CoAuCu (P21/m)

This crystal was modelled from CoAgCu (P21/m; itself made from Cu by substitution) by replacing Ag by Au.

How was it computed?
We optimised the atoms and lattice with plane-wave PBE in VASP, keeping the symmetry. For comparison we relaxed it with the machine-learned potential MACE-MPA-0.

Computing times, on virtual CPUs of a shared server
Method | k-points | One run
PBE (VASP) | 7×13×5 | 3.2 min on 4 CPUs
MACE-MPA-0 | n/a | under 1 s on 1 CPU
One run is the wall time to compute the 6-atom cell from scratch, at fixed geometry with those k-points, plus any analysis of its bands, orbitals and charges, which differs between methods.

The density of states is a broadened average over interpolated bands, and can be 20% or more from the value at the Fermi level itself. Bulk CoAuCu was computed with parallel spins. At its relaxed geometry under PBE, one antiparallel start ends about 205 meV per magnetic atom higher, and no other order was tried.

Where are the atoms?
data_CoAuCu
_symmetry_space_group_name_H-M 'P21/m'
_symmetry_Int_Tables_number 11
_cell_length_a 4.82
_cell_length_b 2.743
_cell_length_c 6.379
_cell_angle_alpha 90
_cell_angle_beta 90.4
_cell_angle_gamma 90
loop_
_atom_site_label
_atom_site_fract_x
_atom_site_fract_y
_atom_site_fract_z
Co1 0.4353 0.25 0.3574
Cu1 0.0814 0.25 0.652
Au1 0.2511 0.75 0.0067

What is known of its stability?
At 0 K, MACE-MPA-0 finds no imaginary vibration in a supercell of 24 atoms. In PBE it is unstable against its elements.

What does the calculation predict?
Formation energy (eV/atom): PBE gives 0.202, MACE-MPA-0 gives 0.205
Spin moment per atom (μB): PBE gives 0.57
Volume per atom (Å³): PBE gives 14.06, MACE-MPA-0 gives 14.23
Bulk modulus (GPa): MACE-MPA-0 gives 141
Density of states at E_F (states/eV per atom): PBE gives 0.93

It has no band gap in PBE, and the states at the Fermi level are mainly Co d.